Crystal record: ScAuO3 (Cmmm)

The starting structure is a calculated one from the Alexandria database (agm002172187).

The geometry is from r2SCAN (our DFT code, 500 eV cutoff) under symmetry constraints. Single-point runs followed with the hybrid HSE06 (VASP). Values from PBEsol (our DFT code) and the machine-learned potential MACE-MPA-0 follow a separate relaxation.

Computing times, on virtual CPUs of a shared AMD EPYC server
Method | k-points | One run
r2SCAN (our DFT code) | 4×4×9 | 43 s on 1 CPU
PBEsol (our DFT code) | 4×4×9 | 28 s on 1 CPU
MS2 (GPAW) | 4×4×9 | not given
SCAN+rVV10 (VASP) | 4×4×9 | not given
r2SCANh (VASP) | 3×3×5 | not given
HSE06 (VASP) | 3×3×5 | not given
MACE-MPA-0 | n/a | under 1 s on 1 CPU
One run is the wall time to compute the 10-atom cell from scratch, at fixed geometry with those k-points, plus any analysis of its bands, orbitals and charges, which differs between methods.

data_ScAuO3
_symmetry_space_group_name_H-M 'Cmmm'
_symmetry_Int_Tables_number 65
_cell_length_a 8.07
_cell_length_b 10.085
_cell_length_c 3.159
_cell_angle_alpha 90
_cell_angle_beta 90
_cell_angle_gamma 90
loop_
_atom_site_label
_atom_site_fract_x
_atom_site_fract_y
_atom_site_fract_z
O1 0 0.1312 0.5
O2 0.3303 0.1396 0
Sc1 0.25 0.25 0.5
Au1 0 0 0
Au2 0 0.5 0

Sc has 6 O at 2.04 to 2.35 Å; Au has 4 O at 1.96 to 2.06 Å.

Property | r2SCAN | HSE06 | PBEsol | MACE-MPA-0
Band gap (eV) | 1.00 | 2.17 | 0.77 | n/a
Formation energy (eV/atom) | −1.972 | n/a | −1.846 | −1.903
Volume per atom (Å³) | 12.86 | n/a | 12.72 | 13.51
Bulk modulus (GPa) | n/a | n/a | 156 | 122
Harmonic-mean electron mass (m_e) | 3.915 | n/a | 3.977 | n/a
Harmonic-mean hole mass (m_e) | 2.07 | n/a | 1.97 | n/a
Shear modulus (GPa) | n/a | n/a | 53 | 46

In r2SCAN the gap is indirect; the valence edge is mainly O p and Au d; the conduction edge is mainly Au d and O p.

At 0 K, r2SCAN finds no imaginary vibration at the zone centre, though MACE-MPA-0 finds it unstable, with imaginary vibration in a supercell of 20 atoms (down to 81i cm⁻¹).